Crystal record: ZrCo2P2 (P-3m1)

The starting structure is a calculated one from the Alexandria database (agm002378175).

Method
We optimised the atoms and lattice with plane-wave r2SCAN, keeping the symmetry. For comparison we relaxed it with the hybrid HSE06.

Computing times, on virtual CPUs of a shared AMD EPYC server
Method | k-points | One run
r2SCAN | 12×12×6 | 38 s on 1 CPU
r2SCAN+rVV10 | 12×12×6 | 25 s on 1 CPU
HSE06 | 10×10×5 | 34 s on 4 CPUs
PBEsol+DMFT (w2dynamics) | 16×16×8 | not given
One run is the wall time to compute the 5-atom cell from scratch, at fixed geometry with those k-points, plus any analysis of its bands, orbitals and charges, which differs between methods. DMFT's k-points and times are for primitive cells, which can have fewer atoms, and one run covers its bands and all the iterations of its loop.

The properties listed below are for a state with no moment on Co. The formation energy's elemental references include orthorhombic P. The plasma energy is the unscreened one, from the bands' slopes on the Fermi surface, which was sampled on a fine grid of its own, and not on the k-mesh. It is not the plasmon's energy, which is shifted by transitions between bands. Among metals that have been measured, Drude fits to optical data mostly come within 10% of such values for simple and noble metals. They are up to about 40% lower for transition metals and their compounds, and lower still for strongly correlated ones. The mean over directions is a root mean square. The resistivity is only the part that phonons cause in a perfect, ordered crystal, by the Boltzmann equation with harmonic phonons and no thermal expansion. In tests, half of 74 compounds measured 1.1 to 2 times r2SCAN's value, or 1.2 to 2.1 times PBEsol's, in part from their defects. A quarter measured more, carbides often several times as much, and a few about a third less than was computed. With a mean free path under about 3 nm a real metal's resistivity begins to saturate. That is left out, and may be why PBEsol puts titanium's and vanadium's about 25% high. Vanadium's is 60% high in r2SCAN, which makes its coupling too strong. The mean over directions is the inverse of the mean conductivity, and is near a polycrystal's value. HSE06 tends to make a metal's bands too wide and its moments too large, so a GGA is often nearer to measurement.

Structure
data_ZrCo2P2
_symmetry_space_group_name_H-M 'P-3m1'
_symmetry_Int_Tables_number 164
_cell_length_a 3.645
_cell_length_b 3.645
_cell_length_c 6.044
_cell_angle_alpha 90
_cell_angle_beta 90
_cell_angle_gamma 120
loop_
_atom_site_label
_atom_site_fract_x
_atom_site_fract_y
_atom_site_fract_z
P1 0.6667 0.3333 0.2744
Co1 0.3333 0.6667 0.3635
Zr1 0 0 0

Properties
Property | Method and value
Formation energy (eV/atom) | r2SCAN gives −0.934, HSE06 gives −0.763
Volume per atom (Å³) | r2SCAN gives 13.91, HSE06 gives 13.62
Resistivity from phonons at 300 K (mean over directions), in μΩ cm | r2SCAN gives 39.2
Drude plasma energy (mean over directions), in eV | r2SCAN gives 4.06

It has no band gap in r2SCAN, and the states at the Fermi level are mainly Co d and Zr d. It has none in HSE06 either. Dynamical mean-field theory (PBEsol+DMFT in w2dynamics; U = 7.3 eV and J = 0.88 eV on Co d; a static U of 2 eV on P p) describes the paramagnet at 600 K. Such results depend on U and J, and some true Mott insulators stay metals. The paramagnet is a Fermi liquid. It has a mass enhancement of 1.2 and no large unscreened d moment.

Stability
At 0 K, r2SCAN finds no imaginary vibration in a supercell of 160 atoms.